Relaxed structures: TaMoS2Se2

One point defect at a time was put into TaMoS2Se2: S vacancy; S-on-Se antisite. The perfect cell has 24 atoms. Its lattice was held, and the atoms relaxed.

A neutral S-on-Se antisite in TaMoS2Se2 (P-6m2), 24-atom cell, relaxed in PBE+D3(BJ) (VASP):
{"group": "P3m1", "cell": {"a": 6.579, "c": 12.309}, "sites": [["Mo", "1c", "2/3", "1/3", 0.0016], ["Mo", "3d", 0.1649, 0.3298, 0.0016], ["S", "1a", 0, 0, 0.1234], ["S", "1c", "2/3", "1/3", 0.3725], ["S", "1c", "2/3", "1/3", 0.6272], ["S", "3d", 0.1665, 0.333, 0.3719], ["S", "3d", 0.1666, 0.3331, 0.6275], ["Se", "1a", 0, 0, 0.8635], ["Se", "3d", 0.0001, 0.5001, 0.1371], ["Se", "3d", 0.0005, 0.5002, 0.8664], ["Ta", "1a", 0, 0, 0.4996], ["Ta", "3d", 0.0009, 0.5004, 0.4997]]}
